Relaxed structures: InSn

Films of InSn with (010) faces were cut to different thicknesses. Each has the bulk's composition, and bare surfaces. Indices refer to the conventional cell of the ordered crystal (Cmme). On the tetragonal axes of the simpler crystal in which In and Sn aren't told apart, (010) is of the type {110}. The in-plane lattice was held at the bulk's, and all atoms relaxed.

The (010) surface of InSn (Cmme), 4.6 Å film, relaxed in PBE:
8
Lattice="10.5543 0 0 0 4.5724 0 0 0 15.3157" pbc="T T F"
Sn 4.059 1.143 6.533
Sn 6.495 3.429 6.533
In 9.14 1.143 6.597
In 1.414 3.429 6.597
In 1.414 1.143 8.719
In 9.14 3.429 8.719
Sn 6.495 1.143 8.783
Sn 4.059 3.429 8.783

The (010) surface of InSn (Cmme), 6.9 Å film, relaxed in PBE:
12
Lattice="10.5543 0 0 0 4.5724 0 0 0 17.6313" pbc="T T F"
In 9.056 1.143 6.428
In 1.499 3.429 6.428
Sn 4.071 1.143 6.593
Sn 6.483 3.429 6.593
In 1.252 1.143 8.816
Sn 6.73 1.143 8.816
Sn 3.824 3.429 8.816
In 9.303 3.429 8.816
Sn 4.071 1.143 11.038
Sn 6.483 3.429 11.038
In 9.056 1.143 11.203
In 1.499 3.429 11.203

The (010) surface of InSn (Cmme), 9.3 Å film, relaxed in PBE:
16
Lattice="10.5543 0 0 0 4.5724 0 0 0 19.947" pbc="T T F"
In 9.148 1.143 6.349
In 1.407 3.429 6.349
Sn 4.06 1.143 6.559
Sn 6.494 3.429 6.559
In 1.34 1.143 8.806
Sn 6.598 1.143 8.782
Sn 3.957 3.429 8.782
In 9.214 3.429 8.806
In 9.214 1.143 11.141
In 1.34 3.429 11.141
Sn 3.957 1.143 11.165
Sn 6.598 3.429 11.165
Sn 6.494 1.143 13.388
Sn 4.06 3.429 13.388
In 1.407 1.143 13.598
In 9.148 3.429 13.598
